Relaxed structures: TiNbSi4

Biaxial strain was applied to TiNbSi4 in the (010) plane. Positive strain is tensile. Indices refer to the conventional cell of the ordered crystal (F222). The atoms and the rest of the lattice relaxed, so that the only stress is the imposed one.

TiNbSi4 (F222), -1.2% biaxial strain in the (010) plane, relaxed in PBE (VASP):
{"group": "F222", "cell": {"a": 4.764, "b": 8.371, "c": 8.521}, "sites": [["Nb", "4d", 0.25, 0.25, 0.75], ["Si", "8f", 0, 0.1547, 0], ["Si", "8i", 0.25, 0.0887, 0.25], ["Ti", "4b", 0, 0, 0.5]]}

TiNbSi4 (F222), -2.4% biaxial strain in the (010) plane, relaxed in PBE (VASP):
{"group": "F222", "cell": {"a": 4.706, "b": 8.404, "c": 8.417}, "sites": [["Nb", "4d", 0.25, 0.25, 0.75], ["Si", "8f", 0, 0.1543, 0], ["Si", "8i", 0.25, 0.0886, 0.25], ["Ti", "4b", 0, 0, 0.5]]}

TiNbSi4 (F222), -3.6% biaxial strain in the (010) plane, relaxed in PBE (VASP):
{"group": "F222", "cell": {"a": 4.649, "b": 8.314, "c": 8.443}, "sites": [["Nb", "4c", 0.25, 0.25, 0.25], ["Si", "8g", 0, 0, 0.1539], ["Si", "8h", 0.25, 0.25, 0.5883], ["Ti", "4b", 0, 0, 0.5]]}

TiNbSi4 (F222), -3.6% biaxial strain in the (010) plane, relaxed in r2SCAN (VASP):
{"group": "F222", "cell": {"a": 4.628, "b": 8.275, "c": 8.414}, "sites": [["Nb", "4c", 0.25, 0.25, 0.25], ["Si", "8g", 0, 0, 0.1529], ["Si", "8h", 0.25, 0.25, 0.5888], ["Ti", "4b", 0, 0, 0.5]]}

TiNbSi4 (F222), -3.6% biaxial strain in the (010) plane, other dimensions held, relaxed in PBE (VASP):
{"group": "F222", "cell": {"a": 4.649, "b": 8.314, "c": 8.342}, "sites": [["Nb", "4c", 0.25, 0.25, 0.25], ["Si", "8g", 0, 0, 0.1546], ["Si", "8h", 0.25, 0.25, 0.5881], ["Ti", "4b", 0, 0, 0.5]]}
